Crystal record: Tl3AsSe2S (Cm)

This crystal was derived from Tl3AsSe3 (R3m) by replacing 33.3% of the Se by S in an ordered pattern.

PBEsol: plane-wave DFT (Quantum ESPRESSO), gave the structure
G0W0@PBE: many-body GW (VASP), at the PBEsol geometry
PET-OMat-S: machine-learned potential, relaxed for itself
HSE06@PBE: hybrid DFT (GPAW), at the PBEsol geometry

Computing times, on virtual CPUs of a shared server
Method | k-points | One run
PBEsol (Quantum ESPRESSO) | 5×5×5 | 2.7 min on 4 CPUs
HSE06@PBE (GPAW) | 3×3×3 | not given
G0W0@PBE (VASP) | 2×2×2 | not given
PET-OMat-S | n/a | under 1 s on 1 CPU
One run is the wall time to compute the 7-atom cell from scratch, at fixed geometry with those k-points, plus any analysis of its bands, orbitals and charges, which differs between methods.

The G0W0@PBE gap is rough, as its k-mesh is coarse. Spin-orbit coupling is left out of the properties listed below, though the crystal holds Tl. The formation energy's elemental references include the S8 molecule.

data_Tl3AsSe2S
_symmetry_space_group_name_H-M 'Cm'
_symmetry_Int_Tables_number 8
_cell_length_a 7.242
_cell_length_b 9.602
_cell_length_c 6.077
_cell_angle_alpha 90
_cell_angle_beta 117.11
_cell_angle_gamma 90
loop_
_atom_site_label
_atom_site_fract_x
_atom_site_fract_y
_atom_site_fract_z
As1 0.3105 0 0.2915
S1 0.284 0 0.907
Se1 0.0885 0.1923 0.2787
Tl1 0.143 0.3076 0.8391
Tl2 0.8535 0 0.4768

At 0 K, PET-OMat-S finds almost no stiffness against one strain.

Property | Method and value
Band gap (eV) | PBEsol gives 0.30, G0W0@PBE gives 0.77, HSE06@PBE gives 0.75
Formation energy (eV/atom) | PBEsol gives −0.268, PET-OMat-S gives −0.319
Volume per atom (Å³) | PBEsol gives 26.87, PET-OMat-S gives 30.87
Harmonic-mean electron mass (m_e) | PBEsol gives 0.299
Harmonic-mean hole mass (m_e) | PBEsol gives 0.29

In PBEsol the gap is direct; the valence edge is mainly Se p and Tl s.